Crystal record: RhCoNi2 (C2/m)

RhCoNi2 was derived from RhCoPt2 (C2/m; itself made from RhPt by substitution) by replacing Pt by Ni.

How was it computed?
The DFT code relaxed the cell in PBEsol, with the DFT code's soft PAW datasets, plane waves to 420 eV, Gaussian smearing of 0.1 eV. That geometry also served for r2SCAN. A copy was also relaxed with the machine-learned potential SevenNet-l3i5.

Computing times, on virtual CPUs of a shared Intel Xeon (Granite Rapids) server
Method | k-points | One run
PBEsol | 14×14×8 | 1.7 min on 4 CPUs
r2SCAN | 14×14×8 | 97 s on 4 CPUs
SevenNet-l3i5 | n/a | under 1 s on 1 CPU
One run is the wall time to compute the 4-atom cell from scratch, at fixed geometry with those k-points, plus any analysis of its bands, orbitals and charges, which differs between methods.

The density of states is a broadened average over interpolated bands, and can be 20% or more from the value at the Fermi level itself. The Fermi velocity is from interpolated bands, which at times puts it 10 to 20% too low. Bulk RhCoNi2 was computed with parallel spins. At its relaxed geometry under PBEsol, the lower of two antiparallel starts ends about 45 meV per magnetic atom higher, and no other order was tried.

Where are the atoms?
The crystal is monoclinic (C2/m). Its primitive cell in fractional coordinates:
a, b, c = 4.371, 4.371, 4.34 Å; α, β, γ = 100.16°, 100.16°, 33.89°
Co 0.5 0.5 0
Rh 0 0 0.5
Ni 0.7526 0.7526 0.7581
Ni 0.2474 0.2474 0.2419

What does the calculation predict?
Property | PBEsol | SevenNet-l3i5 | r2SCAN
Formation energy (eV/atom) | 0.051 | 0.074 | n/a
Spin moment per atom (μB) | 0.94 | n/a | 1.07
Volume per atom (Å³) | 11.36 | 11.65 | n/a
Bulk modulus (GPa) | n/a | 253 | n/a
Density of states at E_F (states/eV per atom) | 1.24 | n/a | 0.94
Mean Fermi velocity (10⁵ m/s) | 2.9 | n/a | 3.5

It has no band gap in PBEsol, and the states at the Fermi level are mainly Ni d, Co d and Rh d.

What is known of its stability?
At 0 K, SevenNet-l3i5 finds it unstable, with imaginary vibration in a supercell of 32 atoms (down to 32i cm⁻¹). In PBEsol it is unstable against its elements.